Relaxed structures: HfC

Films of HfC with (001) faces were cut to different thicknesses. Each has the bulk's composition, and bare surfaces. The in-plane lattice was held at the bulk's, and all atoms relaxed.

The (001) surface of HfC (Fm-3m), 14.0 Å film, relaxed in PBE (VASP):
12
Lattice="3.286 0 0 0 3.286 0 0 0 24.6305" pbc="T T F"
C 0 0 6.499
Hf 1.643 1.643 6.595
C 1.643 1.643 8.814
Hf 0 0 8.856
C 0 0 11.144
Hf 1.643 1.643 11.158
Hf 0 0 13.472
C 1.643 1.643 13.487
C 0 0 15.817
Hf 1.643 1.643 15.774
Hf 0 0 18.036
C 1.643 1.643 18.131

The (001) surface of HfC (Fm-3m), 18.6 Å film, relaxed in PBE (VASP):
16
Lattice="3.286 0 0 0 3.286 0 0 0 29.2828" pbc="T T F"
C 0 0 6.503
Hf 1.643 1.643 6.595
C 1.643 1.643 8.813
Hf 0 0 8.859
C 0 0 11.144
Hf 1.643 1.643 11.165
Hf 0 0 13.483
C 1.643 1.643 13.479
C 0 0 15.804
Hf 1.643 1.643 15.799
Hf 0 0 18.118
C 1.643 1.643 18.139
Hf 1.643 1.643 20.423
C 0 0 20.469
Hf 0 0 22.688
C 1.643 1.643 22.78
